Crystal record: BaCaGeBi (Pmmm)

This crystal was modelled from Ca2SnBi (P4/mmm) by replacing 50% of the Ca by Ba in an ordered pattern, then replacing Sn by Ge.

r2SCAN: meta-GGA DFT, gave the structure
HSE06: hybrid DFT, relaxed for itself
PBEsol: plane-wave DFT, relaxed for itself
r2SCAN+SOC: meta-GGA DFT, relaxed for itself

Computing times, on virtual CPUs of a shared Intel Xeon server
Method | k-points | One run
r2SCAN | 8×8×8 | 2.1 min on 1 CPU
PBEsol | 8×8×8 | 1.7 min on 1 CPU
r2SCAN+SOC | 8×8×8 | 3.3 min on 2 CPUs
HSE06 | 7×7×7 | 71 s on 4 CPUs
One run is the wall time to compute the 4-atom cell from scratch, at fixed geometry with those k-points, plus any analysis of its bands, orbitals and charges, which differs between methods.

A machine-learned potential finds that this structure, once disturbed, distorts and gains at least 110 meV per atom. HSE06 tends to make a metal's bands too wide and its moments too large, so a GGA is often nearer to measurement. The density of states is a broadened average over interpolated bands, and can be 20% or more from the value at the Fermi level itself.

Property | Method and value
Formation energy (eV/atom) | r2SCAN gives −0.607, HSE06 gives −0.544, PBEsol gives −0.569, r2SCAN+SOC gives −0.605
Volume per atom (Å³) | r2SCAN gives 31.69, HSE06 gives 31.65, PBEsol gives 30.14, r2SCAN+SOC gives 31.80
Bulk modulus (GPa) | HSE06 gives 35, PBEsol gives 37
Density of states at E_F (states/eV per atom) | r2SCAN gives 0.47, HSE06 gives 0.40, PBEsol gives 0.49, r2SCAN+SOC gives 0.49
Shear modulus (GPa) | PBEsol gives 21
Debye temperature from elasticity (K) | PBEsol gives 194
Highest phonon at Γ (cm⁻¹) | r2SCAN gives 155, PBEsol gives 160

It has no band gap in r2SCAN, and the states at the Fermi level are mainly Ge p and Bi p. It has none in HSE06 either.

At 0 K, r2SCAN finds a vibration that is very soft or unstable, though PBEsol finds no imaginary vibration at the zone centre.

The crystal is orthorhombic (Pmmm). Its primitive cell in fractional coordinates:
a, b, c = 4.598, 5.359, 5.144 Å; α, β, γ = 90°, 90°, 90°
Ba 0.5 0 0.5
Ca 0.5 0.5 0
Ge 0 0 0
Bi 0 0.5 0.5